Relaxed structures: ZrTe

A uniaxial stress strained ZrTe along [100]. Positive strain is tensile. The atoms and the rest of the lattice relaxed, so that the only stress is the imposed one.

ZrTe (Pnma), relaxed in PBE (GPAW):
{"group": "Pnma", "cell": {"a": 7.411, "b": 3.784, "c": 7.004}, "sites": [["Te", "4c", 0.2081, 0.25, 0.0725], ["Zr", "4c", 0.0084, 0.25, 0.6886]]}

ZrTe (Pnma), -0.5% uniaxial strain along [100], relaxed in PBE (GPAW):
{"group": "Pnma", "cell": {"a": 7.372, "b": 3.792, "c": 7.02}, "sites": [["Te", "4c", 0.2075, 0.25, 0.0726], ["Zr", "4c", 0.0084, 0.25, 0.6882]]}

ZrTe (Pnma), +0.5% uniaxial strain along [100], relaxed in PBE (GPAW):
{"group": "Pnma", "cell": {"a": 7.446, "b": 3.777, "c": 6.989}, "sites": [["Te", "4c", 0.2088, 0.25, 0.0725], ["Zr", "4c", 0.0083, 0.25, 0.6889]]}

ZrTe (Pnma), +1% uniaxial strain along [100], relaxed in PBE (GPAW):
{"group": "Pnma", "cell": {"a": 7.484, "b": 3.77, "c": 6.974}, "sites": [["Te", "4c", 0.2095, 0.25, 0.0724], ["Zr", "4c", 0.0082, 0.25, 0.6893]]}

ZrTe (Pnma), +1% uniaxial strain along [100], other dimensions held, relaxed in PBE (GPAW):
{"group": "Pnma", "cell": {"a": 7.484, "b": 3.785, "c": 7.005}, "sites": [["Te", "4c", 0.2093, 0.25, 0.0726], ["Zr", "4c", 0.0082, 0.25, 0.6888]]}
